Relaxed structures: Mg3ZnSi4N8

The amount of O in Mg3ZnSi4N8 was varied, by putting it in place of one N atom (site 2 of 8) in cells of 32 and 16 atoms. In each cell the atoms and the lattice relaxed.

Mg3ZnSi4N8 (P1), relaxed in r2SCAN (VASP):
16
Lattice="0.0009 -0.002 -4.9954 5.2601 -0.0011 -0.0009 0.0014 -6.3968 -0.0026" pbc="T T T"
Si 0.366 -5.598 -4.993
Si 3.011 -4.004 -4.992
N 0.267 -5.786 -3.265
N 2.889 -3.821 -3.264
N 3.211 -1.004 -2.976
N 0.577 -2.206 -2.944
Mg 2.196 -5.635 -2.557
Mg 4.819 -3.987 -2.552
Si 2.261 -2.398 -2.505
Si 4.886 -0.804 -2.505
N 2.378 -2.575 -0.768
N 4.968 -0.605 -0.772
N 2.058 -5.414 -0.459
N 4.694 -4.182 -0.448
Mg 0.446 -2.387 -0.052
Zn 3.073 -0.791 -0.023

O substituting for N (site 2 of 8) in Mg3ZnSi4N8 (P1), 6.25% O, spin-polarized, relaxed in r2SCAN (VASP):
32
Lattice="5.2702 -0.0498 5.002 -5.2536 0.0268 4.9845 0.0548 -6.4913 5.0081" pbc="T T T"
Si -0.339 -0.829 2.496
N -0.247 -0.587 4.222
N -0.555 -4.268 4.542
Mg 0.508 -2.39 4.943
Si 0.388 -5.703 5.011
Zn 3.087 -0.961 5.011
Zn -2.172 -0.767 4.974
N 0.315 -5.884 6.744
N -2.342 -3.882 6.711
N 2.908 -3.931 6.767
N -4.638 -2.213 7.05
N -2.008 -1.041 7.011
N 0.617 -2.263 7.064
N 3.274 -1.112 7.06
Mg -2.968 -5.754 7.427
Mg 2.255 -5.781 7.473
Mg -0.395 -4.063 7.451
Si 2.306 -2.477 7.508
Si -2.958 -2.446 7.49
Si -0.332 -0.841 7.484
N -2.852 -2.717 9.201
N 2.443 -2.58 9.25
N -0.252 -0.657 9.213
O 1.902 -5.122 9.404
N -3.164 -5.517 9.541
N -0.557 -4.26 9.578
Mg 0.482 -2.443 9.936
Si 0.377 -5.66 10.012
Si -2.237 -4.102 10.013
Si 3.066 -3.995 10.001
N 0.357 -5.891 11.726
Mg -0.38 -4.065 12.424

O substituting for N (site 2 of 8) in Mg3ZnSi4N8 (P1), 6.25% O, spin-polarized, relaxed in PBEsol (VASP):
32
Lattice="5.2752 -0.0426 5.0118 -5.264 0.0258 5 0.0471 -6.4966 5.0167" pbc="T T T"
Si -0.347 -0.828 2.499
N -0.264 -0.59 4.234
N -0.553 -4.264 4.553
Si 0.381 -5.706 5.021
Mg 0.497 -2.392 4.959
Zn 3.095 -0.956 5.016
Zn -2.179 -0.769 4.988
N -2.352 -3.885 6.733
N 0.306 -5.884 6.759
N 2.906 -3.931 6.779
N -2.017 -1.038 7.016
N 0.608 -2.262 7.081
N -4.655 -2.215 7.066
N 3.266 -1.098 7.055
Mg -2.98 -5.755 7.453
Mg 2.254 -5.785 7.478
Mg -0.4 -4.063 7.473
Si 2.302 -2.472 7.521
Si -2.97 -2.441 7.507
Si -0.341 -0.837 7.501
N -2.862 -2.704 9.228
N -0.271 -0.65 9.237
N 2.441 -2.574 9.269
O 1.916 -5.153 9.431
N -3.175 -5.525 9.565
N -0.559 -4.257 9.598
Si 0.368 -5.668 10.036
Si -2.246 -4.103 10.037
Si 3.067 -3.995 10.026
Mg 0.476 -2.438 9.962
N 0.346 -5.889 11.757
Mg -0.389 -4.061 12.458

O substituting for N (site 2 of 8) in Mg3ZnSi4N8 (P1), 12.5% O, relaxed in r2SCAN (VASP):
16
Lattice="-0.0024 0.0188 -4.9906 5.2769 -0.0838 0.0027 0.102 -6.5557 0.0243" pbc="T T T"
Si 0.343 -5.697 -4.96
Zn 3.143 -0.911 -4.979
Si 3.038 -4.079 -4.948
N 0.385 -5.933 -3.249
N 2.926 -3.984 -3.226
N 0.647 -2.27 -2.919
N 3.307 -1.149 -2.932
Mg 2.338 -5.891 -2.508
Mg 4.908 -4.172 -2.542
Si 2.335 -2.518 -2.467
Si 4.973 -0.924 -2.502
N 5.109 -0.7 -0.78
N 2.46 -2.695 -0.742
O 1.885 -5.221 -0.557
N 4.687 -4.395 -0.425
Mg 0.527 -2.427 -0.054

O substituting for N (site 2 of 8) in Mg3ZnSi4N8 (P1), 12.5% O, relaxed in PBEsol (VASP):
16
Lattice="0.0004 0.0146 -5.0024 5.2868 -0.08 -0.0004 0.0974 -6.5615 0.0188" pbc="T T T"
Si 0.343 -5.707 -4.974
Si 3.049 -4.086 -4.962
Zn 3.153 -0.918 -4.996
N 0.384 -5.938 -3.257
N 2.932 -3.991 -3.234
N 3.311 -1.148 -2.962
N 0.646 -2.274 -2.928
Mg 2.345 -5.9 -2.522
Mg 4.92 -4.173 -2.549
Si 2.338 -2.519 -2.479
Si 4.98 -0.922 -2.514
N 5.096 -0.698 -0.782
N 2.464 -2.689 -0.745
O 1.893 -5.238 -0.564
N 4.701 -4.388 -0.431
Mg 0.523 -2.428 -0.052
